In3GaPSb3 (Cm)

This crystal was modelled from In4PSb3 (Cm; itself made from InSb by substitution) by replacing 25% of the In by Ga in an ordered pattern.

How was it computed?
Structure relaxed by PBEsol in the program VASP. Relaxed separately: the machine-learned potential MACE-MPA-0.

Computing times, on virtual CPUs of a shared server
Method | k-points | One run
PBEsol (VASP) | 10×10×5 | 3 min on 8 CPUs
MACE-MPA-0 | n/a | under 1 s on 1 CPU
One run is the wall time to compute the 8-atom cell from scratch, at fixed geometry with those k-points, plus any analysis of its bands, orbitals and charges, which differs between methods.

The density of states is a broadened average over interpolated bands, and can be 20% or more from the value at the Fermi level itself. The formation energy's elemental references include orthorhombic P.

Where are the atoms?
data_In3GaPSb3
_symmetry_space_group_name_H-M 'Cm'
_symmetry_Int_Tables_number 8
_cell_length_a 14.7
_cell_length_b 4.41
_cell_length_c 7.674
_cell_angle_alpha 90
_cell_angle_beta 100.14
_cell_angle_gamma 90
loop_
_atom_site_label
_atom_site_fract_x
_atom_site_fract_y
_atom_site_fract_z
P1 0.4447 0 0.8298
Ga1 0.993 0 0.9792
In1 0.7439 0 0.2447
In2 0.4959 0 0.5217
In3 0.2686 0 0.7588
Sb1 0.1758 0 0.0461
Sb2 0.9376 0 0.2985
Sb3 0.6905 0 0.5712

What does the calculation predict?
Method | Formation energy (eV/atom) | Volume per atom (Å³) | Bulk modulus (GPa) | Density of states within 0.4 eV of E_F (states/eV per atom)
PBEsol | −0.064 | 30.60 | n/a | 0.10
MACE-MPA-0 | −0.116 | 32.03 | 44 | n/a

It has no band gap in PBEsol.

What is known of its stability?
At 0 K, MACE-MPA-0 finds no imaginary vibration in a supercell of 64 atoms. Its PBEsol energy of mixing from In4PSb3 and Ga4PSb3 in the Cm structure is +35 meV/atom.